Relaxed structures: Al2ZrO5

Biaxial strain was applied to Al2ZrO5 in the (001) plane. Positive strain is tensile. Indices refer to the conventional cell of the ordered crystal (Cmcm). The atoms and the rest of the lattice relaxed, so that the only stress is the imposed one.

Al2ZrO5 (Cmcm), +1% biaxial strain in the (001) plane, relaxed in r2SCAN:
{"group": "Cmcm", "cell": {"a": 3.669, "b": 9.63, "c": 10.187}, "sites": [["Al", "8f", 0, 0.3633, 0.5479], ["O", "4c", 0, 0.2795, 0.75], ["O", "8f", 0, 0.1899, 0.0603], ["O", "8f", 0, 0.46, 0.1125], ["Zr", "4c", 0, 0.3115, 0.25]]}

Al2ZrO5 (Cmcm), +1% biaxial strain in the (001) plane, relaxed in PBEsol:
{"group": "Cmcm", "cell": {"a": 3.682, "b": 9.649, "c": 10.117}, "sites": [["Al", "8f", 0, 0.3631, 0.0489], ["O", "4c", 0, 0.2801, 0.25], ["O", "8f", 0, 0.19, 0.5604], ["O", "8f", 0, 0.4595, 0.6134], ["Zr", "4c", 0, 0.3103, 0.75]]}

Al2ZrO5 (Cmcm), +2% biaxial strain in the (001) plane, relaxed in r2SCAN:
{"group": "Cmcm", "cell": {"a": 3.705, "b": 9.726, "c": 10.083}, "sites": [["Al", "8f", 0, 0.3637, 0.5495], ["O", "4c", 0, 0.2797, 0.75], ["O", "8f", 0, 0.1901, 0.06], ["O", "8f", 0, 0.4594, 0.1128], ["Zr", "4c", 0, 0.3102, 0.25]]}

Al2ZrO5 (Cmcm), +2% biaxial strain in the (001) plane, relaxed in PBEsol:
{"group": "Cmcm", "cell": {"a": 3.719, "b": 9.744, "c": 10.02}, "sites": [["Al", "8f", 0, 0.3635, 0.5503], ["O", "4c", 0, 0.2799, 0.75], ["O", "8f", 0, 0.1903, 0.0601], ["O", "8f", 0, 0.4591, 0.1136], ["Zr", "4c", 0, 0.3093, 0.25]]}

Al2ZrO5 (Cmcm), +3% biaxial strain in the (001) plane, relaxed in r2SCAN:
{"group": "Cmcm", "cell": {"a": 3.741, "b": 9.821, "c": 9.986}, "sites": [["Al", "8f", 0, 0.3642, 0.0509], ["O", "4c", 0, 0.28, 0.25], ["O", "8f", 0, 0.1902, 0.5598], ["O", "8f", 0, 0.4587, 0.613], ["Zr", "4c", 0, 0.309, 0.75]]}

Al2ZrO5 (Cmcm), +3% biaxial strain in the (001) plane, relaxed in PBEsol:
{"group": "Cmcm", "cell": {"a": 3.755, "b": 9.84, "c": 9.93}, "sites": [["Al", "8f", 0, 0.3639, 0.5516], ["O", "4c", 0, 0.28, 0.75], ["O", "8f", 0, 0.1905, 0.0599], ["O", "8f", 0, 0.4585, 0.1138], ["Zr", "4c", 0, 0.3083, 0.25]]}

Al2ZrO5 (Cmcm), +3% biaxial strain in the (001) plane, other dimensions held, relaxed in r2SCAN:
{"group": "Cmcm", "cell": {"a": 3.741, "b": 9.821, "c": 10.299}, "sites": [["Al", "8f", 0, 0.3631, 0.0468], ["O", "4c", 0, 0.2728, 0.25], ["O", "8f", 0, 0.1925, 0.5611], ["O", "8f", 0, 0.4607, 0.6119], ["Zr", "4c", 0, 0.3137, 0.75]]}

Al2ZrO5 (Cmcm), +3% biaxial strain in the (001) plane, other dimensions held, relaxed in PBEsol:
{"group": "Cmcm", "cell": {"a": 3.755, "b": 9.84, "c": 10.221}, "sites": [["Al", "8f", 0, 0.3629, 0.5482], ["O", "4c", 0, 0.2739, 0.75], ["O", "8f", 0, 0.1926, 0.0614], ["O", "8f", 0, 0.4601, 0.1128], ["Zr", "4c", 0, 0.3123, 0.25]]}
